Relaxed structures: Ti5Te4

One point defect at a time was put into Ti5Te4: Ti vacancy (12-fold site); Ti-on-Te antisite; N interstitial. The perfect cell has 27 atoms. Its lattice was held, and the atoms relaxed.

Ti5Te4 (I4/m), relaxed in PBE (CP2K):
{"group": "I4/m", "cell": {"a": 10.256, "c": 3.761}, "sites": [["Te", "8h", 0.0608, 0.7222, 0], ["Ti", "2a", 0, 0, 0], ["Ti", "8h", 0.12, 0.186, 0.5]]}

A neutral Ti vacancy (12-fold site) in Ti5Te4 (I4/m), 27-atom cell, relaxed in PBEsol (VASP):
{"group": "I4/m", "cell": {"a": 10.083, "c": 10.978}, "sites": [["Te", "8h", 0.0581, 0.2743, 0], ["Te", "16i", 0.0606, 0.283, 0.3354], ["Ti", "4e", 0, 0, 0.3434], ["Ti", "8h", 0.1238, 0.8082, 0.5], ["Ti", "16i", 0.1192, 0.8169, 0.1718]]}

A neutral Ti vacancy (12-fold site) in Ti5Te4 (I4/m), 27-atom cell, relaxed in PBE (CP2K):
{"group": "I4/m", "cell": {"a": 10.256, "c": 11.283}, "sites": [["Te", "8h", 0.0634, 0.2669, 0], ["Te", "16i", 0.0659, 0.281, 0.3361], ["Ti", "4e", 0, 0, 0.3447], ["Ti", "8h", 0.1177, 0.8088, 0.5], ["Ti", "16i", 0.1126, 0.8194, 0.1745]]}

A neutral Ti-on-Te antisite in Ti5Te4 (I4/m), 27-atom cell, relaxed in PBEsol (VASP):
27
Lattice="5.0415 -5.0415 5.489 5.0415 5.0415 5.489 -5.0415 -5.0415 5.489" pbc="T T T"
Te 0.594 -2.835 3.659
Te 2.79 0.58 3.659
Ti -1.33 -1.849 5.338
Te 4.491 -2.184 5.438
Te -2.189 -4.502 5.47
Ti 1.889 -1.258 5.514
Ti -3.152 -6.3 7.293
Ti 3.198 -3.774 7.35
Ti 6.296 -3.166 7.274
Te 0.556 -2.875 7.301
Ti 0.017 -0.001 7.33
Te 2.853 0.54 7.338
Ti 3.712 3.192 7.469
Ti 1.331 -8.147 9.148
Ti 2.077 -5.508 9.148
Ti 4.963 -5.043 9.148
Te 4.529 -2.18 9.148
Ti -1.262 -1.893 9.148
Ti 1.911 -1.34 9.148
Ti 8.198 1.213 9.148
Ti 3.198 -3.774 10.947
Ti 6.296 -3.166 11.023
Te 0.556 -2.875 10.996
Te 7.275 -0.584 11.028
Ti 0.017 -0.001 10.966
Te 2.234 -5.626 12.757
Te 4.491 -2.184 12.859

A neutral Ti-on-Te antisite in Ti5Te4 (I4/m), 27-atom cell, relaxed in PBE (CP2K):
27
Lattice="5.1279 -5.1279 5.6416 5.1279 5.1279 5.6416 -5.1279 -5.1279 5.6416" pbc="T T T"
Ti -1.335 -1.871 2.065
Te 0.657 -2.846 3.761
Te 2.792 0.637 3.761
Ti -1.335 -1.871 5.457
Te -2.262 -4.544 5.617
Te 4.522 -2.256 5.585
Ti 1.9 -1.224 5.678
Ti -3.228 -6.352 7.486
Ti 6.353 -3.234 7.46
Te 0.612 -2.894 7.51
Ti 0.019 -0.003 7.534
Te 2.866 0.584 7.547
Ti 3.267 -3.892 7.563
Ti 1.328 -8.272 9.403
Ti 2.172 -5.625 9.403
Ti 5.036 -5.129 9.403
Te 4.574 -2.245 9.403
Ti -1.232 -1.917 9.403
Ti 1.937 -1.319 9.403
Ti 8.361 1.173 9.403
Ti 3.267 -3.892 11.242
Ti 6.353 -3.234 11.345
Te 0.612 -2.894 11.295
Te 7.44 -0.642 11.337
Ti 0.019 -0.003 11.271
Te 2.312 -5.77 13.11
Te 4.522 -2.256 13.221

A neutral N interstitial in Ti5Te4 (I4/m), 27-atom cell, relaxed in PBEsol (VASP):
{"group": "I4/m", "cell": {"a": 10.083, "c": 10.978}, "sites": [["N", "2a", 0, 0, 0], ["Te", "8h", 0.0608, 0.2822, 0.5], ["Te", "16i", 0.0573, 0.284, 0.1691], ["Ti", "2b", 0, 0, 0.5], ["Ti", "4e", 0, 0, 0.1855], ["Ti", "8h", 0.117, 0.8246, 0], ["Ti", "16i", 0.1248, 0.8102, 0.3339]]}

A neutral N interstitial in Ti5Te4 (I4/m), 27-atom cell, relaxed in PBE (CP2K):
{"group": "I4/m", "cell": {"a": 10.256, "c": 11.283}, "sites": [["N", "2a", 0, 0, 0], ["Te", "8h", 0.0647, 0.2779, 0.5], ["Te", "16i", 0.0618, 0.2807, 0.1686], ["Ti", "2b", 0, 0, 0.5], ["Ti", "4e", 0, 0, 0.1845], ["Ti", "8h", 0.1122, 0.8254, 0], ["Ti", "16i", 0.1198, 0.8114, 0.3328]]}
